CaLa2Ag5Au (Amm2)

CaLa2Ag5Au was modelled from CaLa2Ag6 (P6/mmm) by replacing 16.7% of the Ag by Au in an ordered pattern.

r2SCAN: meta-GGA DFT (our DFT code), gave the structure
HSE06: hybrid DFT (our DFT code), relaxed for itself
PBEsol: plane-wave DFT (our DFT code), relaxed for itself
PET-OMat-S: machine-learned potential, relaxed for itself

Computing times, on virtual CPUs of a shared AMD EPYC server
Method | k-points | One run
r2SCAN (our DFT code) | 5×5×9 | 1.8 min on 1 CPU
r2SCAN (VASP) | 5×5×9 | not given
PBEsol (our DFT code) | 5×5×9 | 69 s on 1 CPU
r2SCAN+D4+SOC (our DFT code) | 5×5×9 | 2.4 min on 2 CPUs
HSE06 (our DFT code) | 5×5×9 | 65 s on 8 CPUs
PET-OMat-S | n/a | under 1 s on 1 CPU
One run is the wall time to compute the 9-atom cell from scratch, at fixed geometry with those k-points, plus any analysis of its bands, orbitals and charges, which differs between methods.

HSE06 tends to make a metal's bands too wide and its moments too large, so a GGA is often nearer to measurement. The density of states is a broadened average over interpolated bands, and can be 20% or more from the value at the Fermi level itself.

The crystal is orthorhombic (Amm2). Its primitive cell in fractional coordinates:
a, b, c = 8.254, 8.232, 3.732 Å; α, β, γ = 90°, 90°, 120.09°
Ca 0.0137 0 0
Au 0.3335 0 0.5
Ag 0.6759 0 0.5
Ag 0.3299 0.3361 0.5
Ag 0.6667 0.6666 0.5
Ag 0.0002 0.3334 0.5
Ag 0.9939 0.6639 0.5
La 0.3329 0.6796 0
La 0.6533 0.3204 0

Formation energy (eV/atom): r2SCAN gives −0.379, HSE06 gives −0.358, PBEsol gives −0.342, PET-OMat-S gives −0.392
Volume per atom (Å³): r2SCAN gives 24.38, HSE06 gives 24.95, PBEsol gives 23.10, PET-OMat-S gives 24.77
Bulk modulus (GPa): PBEsol gives 58, PET-OMat-S gives 48
Density of states within 0.4 eV of E_F (states/eV per atom): r2SCAN gives 0.63, HSE06 gives 0.56, PBEsol gives 0.68
Shear modulus (GPa): PBEsol gives 16, PET-OMat-S gives 13
Debye temperature from elasticity (K): PBEsol gives 165, PET-OMat-S gives 150

It has no band gap in r2SCAN. It has none in HSE06 either.

At 0 K, PBEsol finds no imaginary vibration at the zone centre, though PET-OMat-S finds a vibration that is very soft or unstable. Its r2SCAN energy of mixing from CaLa2Ag6 and CaLa2Au6 in the P6/mmm structure is −15 meV/atom.